Relaxed structures: Sr2Pd2Ag

The crystal structure of Sr2Pd2Ag was changed from Immm to P4/mbm or C2/c. The composition was held, and the atoms and the lattice relaxed within each structure's symmetry.

Sr2Pd2Ag (Immm), relaxed in PBEsol (our DFT code):
{"group": "Immm", "cell": {"a": 4.603, "b": 5.733, "c": 8.945}, "sites": [["Ag", "2b", 0, 0.5, 0.5], ["Pd", "4g", 0, 0.2614, 0], ["Sr", "4i", 0, 0, 0.3005]]}

Sr2Pd2Ag (Immm), relaxed in SG4 (VASP):
{"group": "Immm", "cell": {"a": 4.613, "b": 5.728, "c": 9.013}, "sites": [["Ag", "2b", 0, 0.5, 0.5], ["Pd", "4g", 0, 0.2606, 0], ["Sr", "4i", 0, 0, 0.3009]]}

Sr2Pd2Ag (Immm), relaxed in HSE06 (our DFT code):
{"group": "Immm", "cell": {"a": 4.652, "b": 5.952, "c": 9.016}, "sites": [["Ag", "2b", 0, 0.5, 0.5], ["Pd", "4g", 0, 0.265, 0], ["Sr", "4i", 0, 0, 0.2989]]}

Sr2Pd2Ag (Immm), relaxed in HISS (our DFT code):
{"group": "Immm", "cell": {"a": 4.65, "b": 6.0, "c": 8.985}, "sites": [["Ag", "2b", 0, 0.5, 0.5], ["Pd", "4g", 0, 0.2653, 0], ["Sr", "4i", 0, 0, 0.2983]]}

Sr2Pd2Ag (P4/mbm), relaxed in PBEsol (our DFT code):
{"group": "P4/mbm", "cell": {"a": 7.471, "c": 4.245}, "sites": [["Ag", "2b", 0, 0, 0.5], ["Pd", "4h", 0.1284, 0.3716, 0.5], ["Sr", "4g", 0.1754, 0.6754, 0]]}

Sr2Pd2Ag (P4/mbm), relaxed in r2SCAN (our DFT code):
{"group": "P4/mbm", "cell": {"a": 7.618, "c": 4.256}, "sites": [["Ag", "2b", 0, 0, 0.5], ["Pd", "4h", 0.1269, 0.3731, 0.5], ["Sr", "4g", 0.1759, 0.6759, 0]]}

Sr2Pd2Ag (C2/c), relaxed in SG4 (VASP):
{"group": "C2/c", "cell": {"a": 10.014, "b": 5.802, "c": 8.438, "beta": 104.35}, "sites": [["Ag", "4e", 0, 0.3496, 0.25], ["Pd", "8f", 0.1318, 0.3661, 0.0021], ["Sr", "8f", 0.1498, 0.1425, 0.6511]]}

Sr2Pd2Ag (C2/c), relaxed in r2SCAN (our DFT code):
{"group": "C2/c", "cell": {"a": 10.171, "b": 5.835, "c": 8.496, "beta": 104.66}, "sites": [["Ag", "4e", 0, 0.3486, 0.75], ["Pd", "8f", 0.1327, 0.3644, 0.5029], ["Sr", "8f", 0.1494, 0.1447, 0.1506]]}

Sr2Pd2Ag (C2/c), relaxed in HSE06 (our DFT code):
{"group": "C2/c", "cell": {"a": 10.331, "b": 5.863, "c": 8.523, "beta": 104.89}, "sites": [["Ag", "4e", 0, 0.3466, 0.75], ["Pd", "8f", 0.133, 0.3631, 0.5028], ["Sr", "8f", 0.1491, 0.1472, 0.1503]]}

Sr2Pd2Ag (C2/c), relaxed in HISS (our DFT code):
{"group": "C2/c", "cell": {"a": 10.392, "b": 5.863, "c": 8.519, "beta": 105.08}, "sites": [["Ag", "4e", 0, 0.345, 0.75], ["Pd", "8f", 0.1327, 0.3629, 0.5028], ["Sr", "8f", 0.1489, 0.1486, 0.1503]]}
